Computed properties of Sn2ZrF8 (C2/m)

Sn2ZrF8 was modelled from Sn2HfF8 (C2/m) by replacing Hf by Zr.

rVV10: plane-wave DFT (our DFT code), gave the structure
HSE06: hybrid DFT (our DFT code), at the rVV10 geometry
DD-r2SCANH+SOC: dielectric-dependent hybrid DFT (our DFT code), at the rVV10 geometry

Computing times, on virtual CPUs of a shared AMD EPYC server
Method | k-points | One run
rVV10 (our DFT code) | 4×4×5 | 22 s on 1 CPU
HSE06 (our DFT code) | 3×3×3 | 54 s on 1 CPU
DD-r2SCANH+SOC (our DFT code) | 2×2×3 | 3.3 min on 2 CPUs
HSE06+BSE (VASP) | 4×4×5 | not given
One run is the wall time to compute the 11-atom cell from scratch, at fixed geometry with those k-points, plus any analysis of its bands, orbitals and charges, which differs between methods. One run of DD-r2SCANH+SOC (our DFT code) leaves out the run for its permittivity. Semilocal runs correct the energies, forces and stresses of HSE06 (our DFT code) for a coarse k-mesh, and a single run's time leaves them out. The time of a method with +BSE in its name includes its semilocal bands and screening, but not the run whose gap it borrows.

DD-r2SCANH is a dielectric-dependent global hybrid on r2SCAN, whose share of exact exchange is 1/ε∞. By the cell's electronic permittivity in r2SCAN, 1/ε∞ is 35.3%. The HSE06 k-mesh is coarse, which can put its gap about 0.05 eV off. The geometry comes from the rVV10 functional, which tends to make lattice constants too large, by up to about 3%.

Property | rVV10 | HSE06 | DD-r2SCANH+SOC
Band gap (eV) | 3.73 | 4.96 | 6.64
Formation energy (eV/atom) | −3.070 | n/a | n/a
Volume per atom (Å³) | 17.15 | n/a | n/a
Harmonic-mean hole mass (m_e) | 1.04 | 1.05 | n/a

In rVV10 the gap is indirect; the valence edge is mainly Sn s and F p; the conduction edge is mainly Sn p and Zr d. Local-orbital LDA in the program SIESTA disagrees on the volume per atom, giving 15.57 Å³. LDA in the program VASP disagrees on the volume per atom, giving 15.80 Å³. r2SCAN+rVV10 in our DFT code has no result, as it relaxes the parent to another structure. r2SCAN+rVV10 in the program VASP has no result, as it relaxes the crystal to another structure. Excitons were added by the Bethe-Salpeter equation (HSE06+BSE, in VASP), on r2SCAN bands moved rigidly to the gap of HSE06. In tests, such excitons' binding energies lay 10 to 90% above those of published calculations. The ions are held still. In a polar crystal their screening weakens the real binding, at times severalfold if it is well under 1 eV. The equation's k-mesh and limited bands can put its refractive index 5% off, or 10% near the absorption edge. HSE06's gap is often 1 to 3 eV too narrow in a wide-gap crystal, and about 1 eV in a thin film, which puts the excitons too low by as much, and an index up to 15% too high. In HSE06+BSE, the lowest direct exciton's binding energy is 1.06 eV, the lowest bright exciton's energy is 4.04 eV and the mean refractive index at 589 nm is 1.88. The binding energy counts from the smallest direct gap, and that exciton is dark or weak.

At 0 K, rVV10 finds almost no stiffness against one strain.

The crystal is monoclinic (C2/m). Its primitive cell in extended XYZ format, in Å:
11
Lattice="5.1867 -3.8506 0.049 5.1867 3.8506 0.049 -1.6072 0 4.7069" pbc="T T T"
F 0.097 0 3.618
F 8.67 0 1.187
F 4.054 0 0.75
F 4.712 0 4.055
F 6.022 -2.395 1.22
F 2.744 2.395 3.585
F 2.744 -2.395 3.585
F 6.022 2.395 1.22
Sn 2.521 0 3.242
Sn 6.245 0 1.563
Zr 0 0 0